Relaxed structures: CaSn2S3

Films of CaSn2S3 with (110) faces were cut to different thicknesses. Each has the bulk's composition, and bare surfaces. Indices refer to the conventional cell of the ordered crystal (I4/mmm). On the cubic axes of the simpler crystal in which Ca and Sn aren't told apart, (110) is of the type {100}. The in-plane lattice was held at the bulk's, and all atoms relaxed.

CaSn2S3 (I4/mmm), relaxed in optB88-vdW (SIESTA):
{"group": "I4/mmm", "cell": {"a": 4.134, "c": 17.579}, "sites": [["Ca", "2a", 0, 0, 0], ["S", "2b", 0, 0, 0.5], ["S", "4e", 0, 0, 0.162], ["Sn", "4e", 0, 0, 0.335]]}

The (110) surface of CaSn2S3 (I4/mmm), 5.7 Å film, relaxed in HSE06 (our DFT code):
12
Lattice="5.7822 0 0 -2.8911 8.7073 0 0 0 15.8579" pbc="T T F"
S 0 0 6.436
Sn 0 2.8 6.509
Sn 2.891 5.907 6.509
Ca 2.891 0 6.676
S 2.891 2.785 6.805
S 0 5.922 6.805
S 0 2.785 9.052
S 2.891 5.922 9.052
Ca 0 0 9.182
Sn 2.891 2.8 9.349
Sn 0 5.907 9.349
S 2.891 0 9.421

The (110) surface of CaSn2S3 (I4/mmm), 5.7 Å film, relaxed in PBEsol (our DFT code):
12
Lattice="5.7141 0 0 -2.8571 8.596 0 0 0 15.8579" pbc="T T F"
S 0 0 6.457
Sn 0 2.793 6.516
Sn 2.857 5.803 6.516
Ca 2.857 0 6.684
S 2.857 2.777 6.785
S 0 5.819 6.785
S 0 2.777 9.073
S 2.857 5.819 9.073
Ca 0 0 9.174
Sn 2.857 2.793 9.342
Sn 0 5.803 9.342
S 2.857 0 9.4

The (110) surface of CaSn2S3 (I4/mmm), 5.7 Å film, relaxed in r2SCAN (our DFT code):
12
Lattice="5.7808 0 0 -2.8904 8.7035 0 0 0 15.8579" pbc="T T F"
S 0 0 6.441
Sn 0 2.809 6.493
Sn 2.89 5.894 6.493
Ca 2.89 0 6.671
S 2.89 2.791 6.816
S 0 5.913 6.816
S 0 2.791 9.042
S 2.89 5.913 9.042
Ca 0 0 9.187
S 2.89 0 9.416
Sn 2.89 2.809 9.365
Sn 0 5.894 9.365

The (110) surface of CaSn2S3 (I4/mmm), 5.7 Å film, relaxed in r2SCAN+SOC (our DFT code):
12
Lattice="5.7801 0 0 -2.89 8.7011 0 0 0 15.8579" pbc="T T F"
S 0 0 6.441
Sn 0 2.807 6.493
Sn 2.89 5.894 6.493
Ca 2.89 0 6.671
S 2.89 2.789 6.817
S 0 5.912 6.817
S 0 2.789 9.041
S 2.89 5.912 9.041
Ca 0 0 9.186
S 2.89 0 9.417
Sn 2.89 2.807 9.365
Sn 0 5.894 9.365

The (110) surface of CaSn2S3 (I4/mmm), 5.7 Å film, relaxed in optB88-vdW (SIESTA):
12
Lattice="5.8489 0 0 -2.9244 8.7816 0 0 0 15.8579" pbc="T T F"
S 0 0 6.437
Sn 0 2.862 6.458
Sn 2.924 5.92 6.458
Ca 2.924 0 6.681
S 2.924 2.817 6.759
S 0 5.965 6.759
S 0 2.817 9.099
S 2.924 5.965 9.099
Ca 0 0 9.177
S 2.924 0 9.421
Sn 2.924 2.862 9.399
Sn 0 5.92 9.399

The (110) surface of CaSn2S3 (I4/mmm), 8.6 Å film, relaxed in HSE06 (our DFT code):
18
Lattice="5.7822 0 0 -2.8911 8.7073 0 0 0 18.7157" pbc="T T F"
S 0 0 6.554
Ca 2.891 0 6.581
Sn 0 2.848 6.58
S 2.891 2.818 6.56
S 0 5.889 6.56
Sn 2.891 5.86 6.58
Ca 0 0 9.358
S 2.891 0 9.358
S 0 2.824 9.358
Sn 2.891 2.82 9.358
Sn 0 5.887 9.358
S 2.891 5.883 9.358
Ca 2.891 0 12.135
Sn 0 2.848 12.135
Sn 2.891 5.86 12.135
S 0 0 12.162
S 2.891 2.818 12.155
S 0 5.889 12.155

The (110) surface of CaSn2S3 (I4/mmm), 8.6 Å film, relaxed in PBEsol (our DFT code):
18
Lattice="5.7141 0 0 -2.8571 8.596 0 0 0 18.7157" pbc="T T F"
S 0 0 6.58
Ca 2.857 0 6.612
Sn 0 2.84 6.597
S 2.857 2.813 6.582
S 0 5.783 6.582
Sn 2.857 5.756 6.597
Ca 0 0 9.358
S 2.857 0 9.358
S 0 2.816 9.358
Sn 2.857 2.805 9.358
Sn 0 5.791 9.358
S 2.857 5.78 9.358
S 0 0 12.136
Ca 2.857 0 12.104
Sn 0 2.84 12.119
S 2.857 2.813 12.134
S 0 5.783 12.134
Sn 2.857 5.756 12.119

The (110) surface of CaSn2S3 (I4/mmm), 8.6 Å film, relaxed in r2SCAN (our DFT code):
18
Lattice="5.7808 0 0 -2.8904 8.7035 0 0 0 18.7157" pbc="T T F"
S 0 0 6.558
Ca 2.89 0 6.579
S 2.89 2.825 6.568
Sn 0 2.857 6.573
Sn 2.89 5.846 6.573
S 0 5.879 6.568
Ca 0 0 9.358
S 2.89 0 9.358
S 0 2.829 9.358
Sn 2.89 2.823 9.358
Sn 0 5.881 9.358
S 2.89 5.875 9.358
Ca 2.89 0 12.136
S 2.89 2.825 12.148
Sn 0 2.857 12.143
Sn 2.89 5.846 12.143
S 0 5.879 12.148
S 0 0 12.158

The (110) surface of CaSn2S3 (I4/mmm), 8.6 Å film, relaxed in r2SCAN+SOC (our DFT code):
18
Lattice="5.7801 0 0 -2.89 8.7011 0 0 0 18.7157" pbc="T T F"
S 0 0 6.558
Ca 2.89 0 6.579
S 2.89 2.822 6.569
Sn 0 2.853 6.575
Sn 2.89 5.848 6.575
S 0 5.879 6.569
Ca 0 0 9.358
S 2.89 0 9.358
S 0 2.827 9.358
Sn 2.89 2.821 9.358
Sn 0 5.88 9.358
S 2.89 5.874 9.358
Ca 2.89 0 12.137
S 2.89 2.822 12.147
Sn 0 2.853 12.141
Sn 2.89 5.848 12.141
S 0 5.879 12.147
S 0 0 12.158

The (110) surface of CaSn2S3 (I4/mmm), 8.6 Å film, relaxed in optB88-vdW (SIESTA):
18
Lattice="5.8489 0 0 -2.9244 8.7816 0 0 0 18.7157" pbc="T T F"
S 0 0 6.542
S 2.924 2.839 6.494
Sn 0 2.893 6.502
S 0 5.942 6.494
Sn 2.924 5.888 6.502
Ca 2.924 0 6.581
Ca 0 0 9.358
S 2.924 0 9.358
S 0 2.852 9.358
Sn 2.924 2.88 9.358
Sn 0 5.902 9.358
S 2.924 5.93 9.358
Ca 2.924 0 12.134
S 0 0 12.174
S 2.924 2.839 12.222
Sn 0 2.893 12.214
S 0 5.942 12.222
Sn 2.924 5.888 12.214

The (110) surface of CaSn2S3 (I4/mmm), 11.4 Å film, relaxed in HSE06 (our DFT code):
24
Lattice="5.7822 0 0 -2.8911 8.7073 0 0 0 21.5736" pbc="T T F"
Sn 0 2.752 6.269
Sn 2.891 5.956 6.269
S 0 0 6.428
Ca 2.891 0 6.636
S 2.891 2.767 6.593
S 0 5.941 6.593
S 0 2.832 8.813
S 2.891 5.875 8.813
Sn 2.891 2.927 9.134
Sn 0 5.781 9.134
Ca 0 0 9.28
S 2.891 0 9.392
S 0 0 12.181
Ca 2.891 0 12.293
Sn 0 2.927 12.439
Sn 2.891 5.781 12.439
S 2.891 2.832 12.761
S 0 5.875 12.761
Ca 0 0 14.938
S 0 2.767 14.981
S 2.891 5.941 14.981
S 2.891 0 15.145
Sn 2.891 2.752 15.305
Sn 0 5.956 15.305

The (110) surface of CaSn2S3 (I4/mmm), 11.4 Å film, relaxed in PBEsol (our DFT code):
24
Lattice="5.7141 0 0 -2.8571 8.596 0 0 0 21.5736" pbc="T T F"
Sn 0 2.764 6.382
Sn 2.857 5.832 6.382
S 0 0 6.492
Ca 2.857 0 6.68
S 2.857 2.766 6.664
S 0 5.83 6.664
S 0 2.805 8.949
S 2.857 5.791 8.949
Sn 2.857 2.879 9.238
Sn 0 5.717 9.238
Ca 0 0 9.299
S 2.857 0 9.414
S 0 0 12.16
Ca 2.857 0 12.274
Sn 0 2.879 12.336
Sn 2.857 5.717 12.336
S 2.857 2.805 12.625
S 0 5.791 12.625
Ca 0 0 14.894
S 0 2.766 14.91
S 2.857 5.83 14.91
S 2.857 0 15.081
Sn 2.857 2.764 15.191
Sn 0 5.832 15.191

The (110) surface of CaSn2S3 (I4/mmm), 11.4 Å film, relaxed in r2SCAN (our DFT code):
24
Lattice="5.7808 0 0 -2.8904 8.7035 0 0 0 21.5736" pbc="T T F"
Sn 0 2.756 6.249
Sn 2.89 5.947 6.249
S 0 0 6.433
Ca 2.89 0 6.637
S 2.89 2.77 6.6
S 0 5.933 6.6
S 0 2.832 8.8
S 2.89 5.871 8.8
Sn 2.89 2.937 9.148
Sn 0 5.767 9.148
Ca 0 0 9.287
S 2.89 0 9.395
S 0 0 12.178
Ca 2.89 0 12.287
Sn 0 2.937 12.426
Sn 2.89 5.767 12.426
S 2.89 2.832 12.774
S 0 5.871 12.774
Ca 0 0 14.936
S 0 2.77 14.973
S 2.89 5.933 14.973
S 2.89 0 15.14
Sn 2.89 2.756 15.325
Sn 0 5.947 15.325

The (110) surface of CaSn2S3 (I4/mmm), 11.4 Å film, relaxed in r2SCAN+SOC (our DFT code):
24
Lattice="5.7801 0 0 -2.89 8.7011 0 0 0 21.5736" pbc="T T F"
Sn 0 2.755 6.247
Sn 2.89 5.946 6.247
S 0 0 6.434
Ca 2.89 0 6.638
S 2.89 2.77 6.602
S 0 5.931 6.602
S 0 2.832 8.797
S 2.89 5.869 8.797
Sn 2.89 2.936 9.148
Sn 0 5.765 9.148
Ca 0 0 9.287
S 2.89 0 9.395
S 0 0 12.179
Ca 2.89 0 12.287
Sn 0 2.936 12.426
Sn 2.89 5.765 12.426
S 2.89 2.832 12.777
S 0 5.869 12.777
Ca 0 0 14.936
S 0 2.77 14.971
S 2.89 5.931 14.971
S 2.89 0 15.14
Sn 2.89 2.755 15.326
Sn 0 5.946 15.326

The (110) surface of CaSn2S3 (I4/mmm), 11.4 Å film, relaxed in optB88-vdW (SIESTA):
24
Lattice="5.8489 0 0 -2.9244 8.7816 0 0 0 21.5736" pbc="T T F"
Sn 0 2.827 6.293
Sn 2.924 5.955 6.293
S 0 0 6.454
Ca 2.924 0 6.635
S 2.924 2.798 6.564
S 0 5.983 6.564
S 0 2.846 8.955
S 2.924 5.935 8.955
Sn 2.924 2.937 9.221
Sn 0 5.845 9.221
Ca 0 0 9.284
S 2.924 0 9.403
S 0 0 12.17
Ca 2.924 0 12.289
Sn 0 2.937 12.352
Sn 2.924 5.845 12.352
S 2.924 2.846 12.619
S 0 5.935 12.619
Ca 0 0 14.938
S 0 2.798 15.009
S 2.924 5.983 15.009
S 2.924 0 15.119
Sn 2.924 2.827 15.28
Sn 0 5.955 15.28
